Relaxed structures: MoWTe4

Sheets with different numbers of (100) layers were taken from layered MoWTe4, stacked as in the bulk. Indices refer to the conventional cell of the ordered crystal (C2/m). On the hexagonal axes of the simpler crystal in which W and Mo aren't told apart, (100) is of the type {0001}. Each sheet stands free in vacuum, and its atoms and in-plane lattice relaxed.

A sheet of MoWTe4 (C2/m), 1 layer, relaxed in rVV10:
6
Lattice="6.2243 0 0 0 3.5923 0 0 0 16.6572" pbc="T T F"
Te 4.151 0 6.5
Te 1.035 1.796 6.502
W 2.08 0 8.329
Mo 5.182 1.796 8.329
Te 4.151 0 10.158
Te 1.035 1.796 10.155

A sheet of MoWTe4 (C2/m), 2 layers, relaxed in rVV10:
12
Lattice="6.2288 0 0 0 3.5952 0 0 0 23.7745" pbc="T T F"
Te 4.155 0 6.495
Te 1.036 1.798 6.5
W 2.083 0 8.324
Mo 5.186 1.798 8.323
Te 4.155 0 10.154
Te 1.036 1.798 10.151
Te 2.08 0 13.624
Te 5.19 1.798 13.62
Mo 4.159 0 15.451
W 1.033 1.798 15.45
Te 2.08 0 17.275
Te 5.19 1.798 17.279

A sheet of MoWTe4 (C2/m), 4 layers, relaxed in rVV10:
24
Lattice="6.2315 0 0 0 3.5968 0 0 0 38.0085" pbc="T T F"
Te 4.158 0 6.49
Te 1.038 1.798 6.494
W 2.085 0 8.318
Mo 5.189 1.798 8.317
Te 4.158 0 10.147
Te 1.038 1.798 10.144
Te 2.082 0 13.617
Te 5.193 1.798 13.613
Mo 4.163 0 15.442
W 1.035 1.798 15.442
Te 2.082 0 17.267
Te 5.193 1.798 17.272
Te 4.153 0 20.741
Te 1.042 1.798 20.737
Mo 2.073 0 22.566
W 5.201 1.798 22.567
Te 4.153 0 24.392
Te 1.042 1.798 24.396
Te 2.077 0 27.861
Te 5.198 1.798 27.865
W 4.15 0 29.691
Mo 1.046 1.798 29.692
Te 2.077 0 31.519
Te 5.198 1.798 31.515
